Pt2Ni3CoAl6 (Amm2)

This crystal was modelled from Pt2Ni3CuAl6 (Amm2; itself made from NiAl by substitution) by replacing Cu by Co.

We optimised the atoms and lattice with plane-wave r2SCAN in VASP, keeping the symmetry. We then ran PBEsol+SOC (VASP) on the result. For comparison we relaxed it with PBEsol (GPAW) and the machine-learned potential PET-OMat-S.

Computing times, on virtual CPUs of a shared Intel Xeon server
Method | k-points | One run
r2SCAN (VASP) | 11×6×6 | not given
PBEsol (GPAW) | 11×6×6 | 13 min on 8 CPUs
PBEsol+SOC (VASP) | 11×6×6 | not given
MS-B86bl (VASP) | 11×6×6 | not given
PET-OMat-S | n/a | under 1 s on 1 CPU
One run is the wall time to compute the 12-atom cell from scratch, at fixed geometry with those k-points, plus any analysis of its bands, orbitals and charges, which differs between methods.

r2SCAN tends to overstate a metal's moments. The density of states is a broadened average over interpolated bands, and can be 20% or more from the value at the Fermi level itself. The spins were started parallel, and another order may lie lower.

The crystal is orthorhombic (Amm2). Its primitive cell in extended XYZ format, in Å:
12
Lattice="2.9514 0 0 0 2.9047 8.8189 0 -2.9047 8.8189" pbc="T T T"
Al 1.476 1.453 10.122
Al 1.476 -1.457 4.573
Al 1.476 -1.443 7.353
Al 1.476 -1.453 10.122
Al 1.476 1.457 4.573
Al 1.476 1.443 7.353
Ni 0 0 17.572
Ni 0 0 5.938
Ni 0 0 14.749
Co 0 0 8.767
Pt 0 0 2.958
Pt 0 0 11.747

At 0 K, PET-OMat-S finds no imaginary vibration in a supercell of 48 atoms.

Property | Method and value
Formation energy (eV/atom) | r2SCAN gives −0.770, PBEsol gives −0.732, PET-OMat-S gives −0.731
Spin moment per atom (μB) | r2SCAN gives 0.09, PBEsol gives 0.03, PBEsol+SOC gives 0.04
Volume per atom (Å³) | r2SCAN gives 12.60, PBEsol gives 12.58, PET-OMat-S gives 12.86
Bulk modulus (GPa) | PET-OMat-S gives 168
Density of states within 0.4 eV of E_F (states/eV per atom) | r2SCAN gives 0.39, PBEsol gives 0.47, PBEsol+SOC gives 0.48

It has no band gap in r2SCAN.